Relaxed structures: CrNi3S4

In CrNi3S4, a fraction x of the Ni atoms was replaced by Co. Every composition used one cell of 16 atoms with 6 of these sites, and the atoms and the lattice relaxed.

CrCoNi2S4 (P-42m), spin-polarized, relaxed in r2SCAN (VASP) (doubtful):
{"group": "P-42m", "cell": {"a": 5.182, "c": 5.188}, "sites": [["Co", "1d", 0.5, 0.5, 0], ["Cr", "1b", 0.5, 0.5, 0.5], ["Ni", "2f", 0, 0.5, 0.5], ["S", "4n", 0.2581, 0.2581, 0.2596]]}

CrCoNi2S4 (P-42m), spin-polarized, relaxed in PBEsol (VASP):
{"group": "P-42m", "cell": {"a": 5.114, "c": 5.084}, "sites": [["Co", "1d", 0.5, 0.5, 0], ["Cr", "1b", 0.5, 0.5, 0.5], ["Ni", "2f", 0, 0.5, 0.5], ["S", "4n", 0.2581, 0.2581, 0.2537]]}

Cr2Co3Ni3S8 (F222), spin-polarized, relaxed in PBEsol (VASP):
{"group": "F222", "cell": {"a": 10.133, "b": 10.183, "c": 10.213}, "sites": [["Co", "4b", 0, 0, 0.5], ["Co", "8h", 0.25, 0.25, 0.5004], ["Cr", "8f", 0, 0.2491, 0], ["Ni", "4a", 0, 0, 0], ["Ni", "8j", 0.0011, 0.25, 0.25], ["S", "16k", 0.1225, 0.1267, 0.3808], ["S", "16k", 0.1237, 0.1287, 0.8782]]}

Cr2Co5NiS8 (I-4m2), relaxed in PBEsol (VASP):
{"group": "I-4m2", "cell": {"a": 7.135, "c": 10.127}, "sites": [["Co", "2d", 0, 0.5, 0.75], ["Co", "8g", 0.2497, 0.2497, 0.5], ["Cr", "4f", 0, 0.5, 0.0004], ["Ni", "2c", 0, 0.5, 0.25], ["S", "8i", 0, 0.2515, 0.1202], ["S", "8i", 0, 0.2553, 0.6229]]}

CrCo3S4 (P-43m), relaxed in PBEsol (VASP):
{"group": "P-43m", "cell": {"a": 5.038}, "sites": [["Co", "3c", 0, 0.5, 0.5], ["Cr", "1b", 0.5, 0.5, 0.5], ["S", "4e", 0.2539, 0.2539, 0.2539]]}
